Crystal record: Sc4CoNi3 (Pmm2)

This crystal was derived from Zr4CoNi3 (Pmm2) by replacing Zr by Sc.

r2SCAN: meta-GGA DFT (VASP), gave the structure
PBEsol: plane-wave DFT (VASP), relaxed for itself
MACE-MPA-0: machine-learned potential, relaxed for itself

Computing times, on virtual CPUs of a shared Intel Xeon server
Method | k-points | One run
r2SCAN (VASP) | 12×10×4 | 2.8 min on 16 CPUs
PBEsol (VASP) | 12×10×4 | 1.9 min on 4 CPUs
MACE-MPA-0 | n/a | under 1 s on 1 CPU
One run is the wall time to compute the 8-atom cell from scratch, at fixed geometry with those k-points, plus any analysis of its bands, orbitals and charges, which differs between methods.

The properties listed below are for a state with no moment on Co or Ni. The density of states is a broadened average over interpolated bands, and can be 20% or more from the value at the Fermi level itself.

Method | Formation energy (eV/atom) | Volume per atom (Å³) | Bulk modulus (GPa) | Density of states at E_F (states/eV per atom)
r2SCAN | −0.364 | 16.25 | n/a | 0.80
PBEsol | −0.417 | 15.80 | n/a | 0.82
MACE-MPA-0 | −0.425 | 16.58 | 88 | n/a

It has no band gap in r2SCAN, and the states at the Fermi level are mainly Sc d, Ni d and Co d.

At 0 K, MACE-MPA-0 finds no imaginary vibration in a supercell of 64 atoms.

The crystal is orthorhombic, Pmm2 (No. 25), with a = 3.356 Å, b = 4.114 Å, c = 9.415 Å. Its sites are Co 1a (0, 0, 0.722); Ni 1b (0, 1/2, 0.568), 1c (1/2, 0, 0.219), 1d (1/2, 1/2, 0.071); Sc 1a (0, 0, 0.999), 1b (0, 1/2, 0.284), 1c (1/2, 0, 0.507), 1d (1/2, 1/2, 0.785).